Relaxed structures: ZrTiO4

Films of ZrTiO4 with (100) faces were cut to different thicknesses. Each has the bulk's composition, and bare surfaces. Indices refer to the conventional cell of the ordered crystal (Pmma). The in-plane lattice was held at the bulk's, and all atoms relaxed.

ZrTiO4 (Pmma), relaxed in r2SCAN:
{"group": "Pmma", "cell": {"a": 3.903, "b": 3.887, "c": 10.177}, "sites": [["O", "2e", 0.25, 0, 0.3065], ["O", "2e", 0.25, 0, 0.9214], ["O", "2f", 0.25, 0.5, 0.1492], ["O", "2f", 0.25, 0.5, 0.5784], ["Ti", "2e", 0.25, 0, 0.1117], ["Zr", "2f", 0.25, 0.5, 0.3631]]}

ZrTiO4 (Pmma), relaxed in r2SCAN+D3(BJ):
{"group": "Pmma", "cell": {"a": 3.896, "b": 3.881, "c": 10.141}, "sites": [["O", "2e", 0.25, 0, 0.3067], ["O", "2e", 0.25, 0, 0.9208], ["O", "2f", 0.25, 0.5, 0.1487], ["O", "2f", 0.25, 0.5, 0.5786], ["Ti", "2e", 0.25, 0, 0.1116], ["Zr", "2f", 0.25, 0.5, 0.363]]}

The (100) surface of ZrTiO4 (Pmma), 3.9 Å film, relaxed in r2SCAN:
12
Lattice="3.8874 0 0 0 10.1703 0 0 0 14.9453" pbc="T T F"
O 0 0.122 6.243
O 1.944 4.459 6.343
O 0 7.015 6.408
Zr 1.944 6.419 6.814
Ti 0 8.861 7.255
O 1.944 8.471 7.373
O 1.944 1.699 7.572
Ti 0 1.31 7.691
Zr 1.944 3.751 8.131
O 0 3.156 8.538
O 1.944 5.711 8.603
O 0 10.048 8.702

The (100) surface of ZrTiO4 (Pmma), 3.9 Å film, relaxed in r2SCAN+D3(BJ):
12
Lattice="3.8808 0 0 0 10.1434 0 0 0 14.9453" pbc="T T F"
O 0 0.139 6.245
O 1.94 4.43 6.352
O 0 6.992 6.381
Zr 1.94 6.396 6.794
Ti 0 8.837 7.239
O 1.94 8.448 7.351
O 1.94 1.695 7.595
Ti 0 1.306 7.707
Zr 1.94 3.748 8.151
O 0 3.151 8.564
O 1.94 5.713 8.594
O 0 10.004 8.7

The (100) surface of ZrTiO4 (Pmma), 5.8 Å film, relaxed in r2SCAN:
18
Lattice="3.8874 0 0 0 10.1703 0 0 0 16.8907" pbc="T T F"
O 0 6.962 5.96
O 1.944 8.662 6.395
O 1.944 4.512 6.483
Zr 1.944 6.435 6.452
Ti 0 8.931 6.723
O 0 0.546 6.857
Ti 0 1.464 8.445
O 1.944 1.802 8.445
O 0 3.373 8.445
Zr 1.944 3.937 8.445
O 1.944 6.225 8.445
O 0 8.432 8.445
O 0 0.546 10.034
Ti 0 8.931 10.168
O 1.944 4.512 10.408
Zr 1.944 6.435 10.439
O 1.944 8.662 10.495
O 0 6.962 10.931

The (100) surface of ZrTiO4 (Pmma), 5.8 Å film, relaxed in r2SCAN+D3(BJ):
18
Lattice="3.8808 0 0 0 10.1434 0 0 0 16.8907" pbc="T T F"
O 0 6.943 5.958
O 1.94 8.641 6.395
O 1.94 4.494 6.482
Zr 1.94 6.416 6.452
Ti 0 8.912 6.721
O 0 0.552 6.849
Ti 0 1.455 8.445
O 1.94 1.79 8.445
O 0 3.362 8.445
Zr 1.94 3.926 8.445
O 1.94 6.207 8.445
O 0 8.419 8.445
O 0 0.552 10.041
Ti 0 8.912 10.169
O 1.94 4.494 10.408
Zr 1.94 6.416 10.439
O 1.94 8.641 10.496
O 0 6.943 10.933

The (100) surface of ZrTiO4 (Pmma), 7.8 Å film, relaxed in r2SCAN:
24
Lattice="3.8874 0 0 0 10.1703 0 0 0 18.836" pbc="T T F"
O 0 6.973 6.178
O 1.944 4.458 6.391
O 0 0.571 6.529
Zr 1.944 6.413 6.589
O 1.944 8.601 6.592
Ti 0 8.966 6.806
Zr 1.944 3.737 8.237
Ti 0 1.188 8.27
O 1.944 1.559 8.319
O 0 3.147 8.28
O 1.944 5.969 8.503
O 0 9.291 8.562
O 0 0.879 10.274
O 1.944 4.201 10.333
O 1.944 8.611 10.517
Zr 1.944 6.433 10.599
O 0 7.023 10.556
Ti 0 8.982 10.566
Ti 0 1.204 12.03
O 1.944 1.569 12.244
Zr 1.944 3.757 12.247
O 0 9.599 12.307
O 1.944 5.712 12.445
O 0 3.197 12.658

The (100) surface of ZrTiO4 (Pmma), 7.8 Å film, relaxed in r2SCAN+D3(BJ):
24
Lattice="3.8808 0 0 0 10.1434 0 0 0 18.836" pbc="T T F"
O 0 6.951 6.17
O 1.94 4.437 6.392
O 0 0.573 6.53
Zr 1.94 6.391 6.585
O 1.94 8.578 6.595
Ti 0 8.943 6.805
Zr 1.94 3.727 8.242
Ti 0 1.182 8.274
O 1.94 1.551 8.324
O 0 3.14 8.292
O 1.94 5.953 8.5
O 0 9.265 8.562
O 0 0.878 10.274
O 1.94 4.191 10.336
O 0 7.003 10.544
O 1.94 8.593 10.512
Zr 1.94 6.416 10.594
Ti 0 8.961 10.562
Ti 0 1.2 12.031
O 1.94 1.565 12.241
Zr 1.94 3.752 12.251
O 0 9.571 12.306
O 1.94 5.706 12.444
O 0 3.192 12.666

The (100) surface of ZrTiO4 (Pmma), 9.7 Å film, relaxed in r2SCAN:
30
Lattice="3.8874 0 0 0 10.1703 0 0 0 20.7813" pbc="T T F"
O 0 6.966 6.051
O 1.944 4.42 6.426
Zr 1.944 6.385 6.456
O 1.944 8.628 6.476
O 0 0.646 6.592
Ti 0 9.034 6.705
Zr 1.944 3.765 8.326
Ti 0 1.196 8.401
O 1.944 1.57 8.437
O 0 3.151 8.38
O 1.944 6.026 8.387
O 0 9.25 8.483
O 0 0.754 10.391
O 1.944 4.352 10.391
Zr 1.944 6.477 10.391
O 0 7.021 10.391
O 1.944 8.65 10.391
Ti 0 9.026 10.391
O 1.944 1.57 12.344
O 0 9.25 12.299
Ti 0 1.196 12.381
O 0 3.151 12.401
O 1.944 6.026 12.394
Zr 1.944 3.765 12.455
Ti 0 9.034 14.076
O 0 0.646 14.189
Zr 1.944 6.385 14.325
O 1.944 8.628 14.306
O 1.944 4.42 14.355
O 0 6.966 14.73

The (100) surface of ZrTiO4 (Pmma), 9.7 Å film, relaxed in r2SCAN+D3(BJ):
30
Lattice="3.8808 0 0 0 10.1434 0 0 0 20.7813" pbc="T T F"
O 0 6.947 6.047
O 1.94 4.403 6.428
Zr 1.94 6.366 6.456
O 1.94 8.607 6.481
O 0 0.649 6.595
Ti 0 9.012 6.707
Zr 1.94 3.755 8.33
Ti 0 1.191 8.406
O 1.94 1.562 8.443
O 0 3.145 8.39
O 1.94 6.011 8.387
O 0 9.224 8.485
O 0 0.756 10.391
O 1.94 4.339 10.391
Zr 1.94 6.459 10.391
O 0 7.001 10.391
O 1.94 8.631 10.391
Ti 0 9.002 10.391
O 1.94 1.562 12.338
O 0 9.224 12.296
Ti 0 1.191 12.375
O 0 3.145 12.391
O 1.94 6.011 12.394
Zr 1.94 3.755 12.452
Ti 0 9.012 14.074
O 0 0.649 14.186
Zr 1.94 6.366 14.325
O 1.94 8.607 14.3
O 1.94 4.403 14.353
O 0 6.947 14.734
